Relaxed structures: ScTaO4

The amount of Hf in ScTaO4 was varied, by putting it in place of one Ta atom in cells of 48 and 24 atoms. In each cell the atoms and the lattice relaxed.

ScTaO4 (P2/c), relaxed in r2SCAN+D3(BJ):
{"group": "P2/c", "cell": {"a": 4.798, "b": 5.669, "c": 5.097, "beta": 91.43}, "sites": [["O", "4g", 0.236, 0.1146, 0.0938], ["O", "4g", 0.2817, 0.394, 0.5641], ["Sc", "2e", 0, 0.1778, 0.75], ["Ta", "2f", 0.5, 0.3215, 0.25]]}

Hf substituting for Ta in ScTaO4 (P2/c), 12.5% Hf, spin-polarized, relaxed in r2SCAN:
{"group": "C2", "cell": {"a": 13.931, "b": 11.394, "c": 9.637, "beta": 132.54}, "sites": [["Hf", "2a", 0, 0.7136, 0], ["O", "4c", 0.0762, 0.3169, 0.9445], ["O", "4c", 0.0773, 0.3166, 0.4451], ["O", "4c", 0.0773, 0.8154, 0.4449], ["O", "4c", 0.0822, 0.8218, 0.9416], ["O", "4c", 0.0901, 0.0709, 0.4826], ["O", "4c", 0.0924, 0.5704, 0.4843], ["O", "4c", 0.0928, 0.0719, 0.984], ["O", "4c", 0.095, 0.5696, 0.9846], ["O", "4c", 0.1571, 0.1791, 0.7663], ["O", "4c", 0.1577, 0.1782, 0.2657], ["O", "4c", 0.158, 0.6784, 0.7653], ["O", "4c", 0.1651, 0.6773, 0.2766], ["O", "4c", 0.171, 0.9328, 0.3027], ["O", "4c", 0.1718, 0.4339, 0.804], ["O", "4c", 0.1723, 0.4335, 0.3054], ["O", "4c", 0.1727, 0.9332, 0.8017], ["Sc", "4c", 0.0003, 0.463, 0.7508], ["Sc", "4c", 0.003, 0.9626, 0.7513], ["Sc", "4c", 0.2491, 0.287, 0.4993], ["Sc", "4c", 0.2497, 0.2877, 0.0013], ["Ta", "2a", 0, 0.2134, 0], ["Ta", "2b", 0, 0.2134, 0.5], ["Ta", "2b", 0, 0.7125, 0.5], ["Ta", "4c", 0.2495, 0.0354, 0.2502], ["Ta", "4c", 0.2498, 0.5379, 0.2521]]}

Hf substituting for Ta in ScTaO4 (P2/c), 12.5% Hf, spin-polarized, relaxed in PBEsol:
{"group": "C2", "cell": {"a": 13.896, "b": 11.349, "c": 9.628, "beta": 132.61}, "sites": [["Hf", "2a", 0, 0.7151, 0], ["O", "4c", 0.0763, 0.3173, 0.9439], ["O", "4c", 0.0776, 0.3169, 0.4447], ["O", "4c", 0.078, 0.8159, 0.4456], ["O", "4c", 0.0828, 0.8223, 0.9422], ["O", "4c", 0.0896, 0.0706, 0.4821], ["O", "4c", 0.0922, 0.5703, 0.4841], ["O", "4c", 0.0925, 0.0721, 0.9837], ["O", "4c", 0.0946, 0.5696, 0.9842], ["O", "4c", 0.1576, 0.1792, 0.7667], ["O", "4c", 0.1582, 0.1783, 0.2662], ["O", "4c", 0.1583, 0.6782, 0.7658], ["O", "4c", 0.1651, 0.6773, 0.2768], ["O", "4c", 0.1708, 0.9323, 0.303], ["O", "4c", 0.1711, 0.4336, 0.8038], ["O", "4c", 0.1721, 0.4329, 0.3058], ["O", "4c", 0.1727, 0.933, 0.8024], ["Sc", "4c", 0.0002, 0.4633, 0.751], ["Sc", "4c", 0.0034, 0.9618, 0.7524], ["Sc", "4c", 0.2493, 0.2869, 0.4994], ["Sc", "4c", 0.2495, 0.7877, 0.9985], ["Ta", "2a", 0, 0.2136, 0], ["Ta", "2b", 0, 0.2132, 0.5], ["Ta", "2b", 0, 0.7128, 0.5], ["Ta", "4c", 0.2492, 0.5379, 0.2514], ["Ta", "4c", 0.2495, 0.0352, 0.2498]]}

Hf substituting for Ta in ScTaO4 (P2/c), 12.5% Hf, spin-polarized, relaxed in r2SCAN+D3(BJ):
{"group": "C2", "cell": {"a": 13.902, "b": 11.354, "c": 9.62, "beta": 132.59}, "sites": [["Hf", "2a", 0, 0.7138, 0], ["O", "4c", 0.0763, 0.3175, 0.9447], ["O", "4c", 0.0773, 0.8159, 0.4446], ["O", "4c", 0.0778, 0.3174, 0.4458], ["O", "4c", 0.0826, 0.8225, 0.9423], ["O", "4c", 0.0905, 0.0715, 0.4825], ["O", "4c", 0.0926, 0.5708, 0.4843], ["O", "4c", 0.093, 0.0723, 0.9838], ["O", "4c", 0.0952, 0.5703, 0.9842], ["O", "4c", 0.1567, 0.1787, 0.7665], ["O", "4c", 0.1575, 0.1777, 0.2659], ["O", "4c", 0.1578, 0.6779, 0.7655], ["O", "4c", 0.1646, 0.6768, 0.2765], ["O", "4c", 0.1703, 0.932, 0.3018], ["O", "4c", 0.1716, 0.4332, 0.8036], ["O", "4c", 0.1721, 0.4328, 0.305], ["O", "4c", 0.1724, 0.9325, 0.8011], ["Sc", "4c", 0.0001, 0.4635, 0.7506], ["Sc", "4c", 0.003, 0.9634, 0.7509], ["Sc", "4c", 0.2492, 0.2864, 0.4994], ["Sc", "4c", 0.2493, 0.2872, 0.0012], ["Ta", "2a", 0, 0.2136, 0], ["Ta", "2b", 0, 0.2139, 0.5], ["Ta", "2b", 0, 0.7127, 0.5], ["Ta", "4c", 0.2495, 0.0348, 0.2503], ["Ta", "4c", 0.2499, 0.5377, 0.2522]]}

Hf substituting for Ta in ScTaO4 (P2/c), 12.5% Hf, spin-polarized, relaxed in HSE06:
{"group": "C2", "cell": {"a": 13.923, "b": 11.401, "c": 9.613, "beta": 132.5}, "sites": [["Hf", "2a", 0, 0.7079, 0], ["O", "4c", 0.0752, 0.8146, 0.4406], ["O", "4c", 0.0753, 0.316, 0.9437], ["O", "4c", 0.0777, 0.3166, 0.4454], ["O", "4c", 0.0809, 0.8215, 0.9404], ["O", "4c", 0.0901, 0.0715, 0.4831], ["O", "4c", 0.092, 0.5705, 0.4848], ["O", "4c", 0.0926, 0.0712, 0.9839], ["O", "4c", 0.0951, 0.5692, 0.9841], ["O", "4c", 0.1567, 0.1795, 0.7662], ["O", "4c", 0.1579, 0.178, 0.2656], ["O", "4c", 0.1585, 0.6793, 0.7656], ["O", "4c", 0.1654, 0.6769, 0.2764], ["O", "4c", 0.1706, 0.9333, 0.3013], ["O", "4c", 0.1724, 0.9339, 0.8017], ["O", "4c", 0.1726, 0.4341, 0.8053], ["O", "4c", 0.1735, 0.4339, 0.3066], ["Sc", "4c", 0.0009, 0.4621, 0.2507], ["Sc", "4c", 0.0018, 0.9649, 0.748], ["Sc", "4c", 0.2464, 0.2884, 0.0003], ["Sc", "4c", 0.2498, 0.2873, 0.5003], ["Ta", "2a", 0, 0.2117, 0], ["Ta", "2b", 0, 0.2139, 0.5], ["Ta", "2b", 0, 0.7121, 0.5], ["Ta", "4c", 0.2498, 0.036, 0.2502], ["Ta", "4c", 0.2498, 0.0384, 0.7478]]}

Hf substituting for Ta in ScTaO4 (P2/c), 25% Hf, spin-polarized, relaxed in r2SCAN:
24
Lattice="-4.718 0 -5.1638 4.949 0 -5.1432 4.8335 -5.7017 0.0103" pbc="T T T"
Ta 2.631 -3.858 -9.016
Sc 0.202 -0.997 -9.019
O 3.875 -5.04 -8.191
O 3.638 -2.231 -8.056
O 1.544 -3.468 -7.361
O 1.301 -0.676 -7.235
Sc 4.978 -4.71 -6.422
Ta 2.561 -1.846 -6.437
O 3.821 -0.676 -5.638
O -0.939 -0.607 -5.612
O -1.227 -3.484 -5.455
O 3.578 -3.468 -5.512
O 1.484 -2.231 -4.817
O 1.248 -5.04 -4.683
O 6.284 -2.265 -4.723
O 6.102 -5.03 -4.649
Ta 2.491 -3.858 -3.858
Sc 0.087 -0.989 -3.865
O 3.739 -5.03 -3.061
O 3.556 -2.265 -2.987
O 1.401 -3.484 -2.275
O 1.112 -0.607 -2.118
Sc 4.862 -4.71 -1.287
Hf 2.446 -1.848 -1.283

Hf substituting for Ta in ScTaO4 (P2/c), 25% Hf, spin-polarized, relaxed in PBEsol:
24
Lattice="-4.7129 0 -5.1441 4.9427 0 -5.1227 4.8278 -5.6773 0.0107" pbc="T T T"
Ta 2.627 -3.842 -8.982
Sc 0.201 -0.994 -8.983
O 3.874 -5.024 -8.155
O 3.636 -2.224 -8.028
O 1.541 -3.451 -7.332
O 1.296 -0.667 -7.212
Sc 4.968 -4.692 -6.393
Ta 2.558 -1.836 -6.411
O 3.819 -0.667 -5.611
O -0.935 -0.601 -5.586
O 3.574 -3.451 -5.491
O -1.224 -3.47 -5.439
O 1.479 -2.224 -4.795
O 1.241 -5.024 -4.668
O 6.278 -2.255 -4.702
O 6.088 -5.016 -4.634
Sc 0.086 -0.987 -3.85
Ta 2.489 -3.842 -3.841
O 3.74 -5.016 -3.045
O 3.55 -2.255 -2.977
O 1.397 -3.47 -2.261
O 1.107 -0.601 -2.114
Sc 4.86 -4.692 -1.286
Hf 2.443 -1.828 -1.278

Hf substituting for Ta in ScTaO4 (P2/c), 25% Hf, spin-polarized, relaxed in r2SCAN+D3(BJ):
24
Lattice="-4.7099 0 -5.1494 4.9402 0 -5.1286 4.825 -5.6801 0.0104" pbc="T T T"
Ta 2.626 -3.848 -8.989
Sc 0.202 -0.997 -8.993
O 3.867 -5.029 -8.164
O 3.635 -2.227 -8.031
O 1.538 -3.451 -7.343
O 1.299 -0.666 -7.218
Sc 4.971 -4.686 -6.404
Ta 2.556 -1.833 -6.419
O 3.814 -0.666 -5.619
O -0.94 -0.597 -5.592
O 3.575 -3.451 -5.494
O -1.22 -3.465 -5.436
O 1.478 -2.227 -4.806
O 1.246 -5.029 -4.673
O 6.269 -2.263 -4.714
O 6.093 -5.02 -4.639
Sc 0.086 -0.992 -3.854
Ta 2.487 -3.848 -3.848
O 3.73 -5.02 -3.049
O 3.554 -2.263 -2.974
O 1.393 -3.465 -2.272
O 1.113 -0.597 -2.116
Sc 4.852 -4.686 -1.284
Hf 2.441 -1.836 -1.28

Hf substituting for Ta in ScTaO4 (P2/c), 25% Hf, spin-polarized, relaxed in HSE06:
24
Lattice="-4.7048 0 -5.1802 4.9144 0 -5.1405 4.8096 -5.7132 0.0198" pbc="T T T"
Ta 2.565 -3.852 -9.003
Sc 0.183 -0.996 -9.031
O 3.828 -5.04 -8.198
O 3.608 -2.227 -8.059
O 1.521 -3.482 -7.358
O 1.259 -0.688 -7.222
Sc 4.955 -4.698 -6.45
Ta 2.536 -1.859 -6.441
O 3.812 -0.688 -5.659
O -0.952 -0.61 -5.642
O -1.232 -3.489 -5.456
O 3.551 -3.482 -5.523
O 1.464 -2.227 -4.823
O 1.243 -5.04 -4.683
O 6.246 -2.272 -4.711
O 6.052 -5.04 -4.638
Ta 2.507 -3.852 -3.878
Sc 0.079 -0.983 -3.87
O 3.724 -5.04 -3.063
O 3.531 -2.272 -2.99
O 1.389 -3.489 -2.285
O 1.109 -0.61 -2.099
Sc 4.821 -4.698 -1.251
Hf 2.431 -1.924 -1.28
